Computed properties of BaPb3Al2Nb2O12 (I4mm)

BaPb3Al2Nb2O12 was built from Sr2ScNbO6 (P4/mmm; itself made from SrTiO3 by substitution) by replacing Sc by Al, then replacing 25% of the Sr by Ba in an ordered pattern, then replacing Sr by Pb.

The geometry is from r2SCAN (our DFT code, 500 eV cutoff) under symmetry constraints. Single-point runs followed with the hybrid HSE06@PBE (GPAW). Values from PBEsol (our DFT code) follow a separate relaxation.

Computing times, on virtual CPUs of a shared Intel Xeon (Granite Rapids) server
Method | k-points | One run
r2SCAN (our DFT code) | 4×4×4 | 81 s on 1 CPU
r2SCAN (VASP) | 4×4×4 | not given
PBEsol (our DFT code) | 4×4×4 | 42 s on 1 CPU
r2SCAN (our DFT code, second run) | 4×4×4 | 53 s on 1 CPU
HSE06@PBE (GPAW) | 2×2×2 | not given
One run is the wall time to compute the 20-atom cell from scratch, at fixed geometry with those k-points, plus any analysis of its bands, orbitals and charges, which differs between methods.

Spin-orbit coupling is left out of the properties listed below, though the crystal holds Pb.

data_BaPb3Al2Nb2O12
_symmetry_space_group_name_H-M 'I4mm'
_symmetry_Int_Tables_number 107
_cell_length_a 5.612
_cell_length_b 5.612
_cell_length_c 15.747
_cell_angle_alpha 90
_cell_angle_beta 90
_cell_angle_gamma 90
loop_
_atom_site_label
_atom_site_fract_x
_atom_site_fract_y
_atom_site_fract_z
O1 0.2474 0.2474 0.0031
O2 0 0.5 0.3773
O3 0.2493 0.2493 0.252
O4 0 0.5 0.1246
Al1 0 0.5 0.4999
Ba1 0 0 0.3807
Pb1 0 0 0.8914
Pb2 0 0 0.1046
Pb3 0 0 0.6038
Nb1 0 0.5 0.2479

Method | Band gap (eV) | Formation energy (eV/atom) | Volume per atom (Å³) | Highest TO phonon at Γ (cm⁻¹)
r2SCAN | 1.40 | −2.559 | 12.40 | n/a
HSE06@PBE | 2.64 | n/a | n/a | n/a
PBEsol | 1.06 | −2.408 | 12.27 | 886

In r2SCAN the gap is nearly direct; the valence edge is mainly O p and Pb s; the conduction edge is mainly Nb d.

At 0 K, PBEsol finds it unstable, with imaginary vibration at the zone centre (down to 68i cm⁻¹).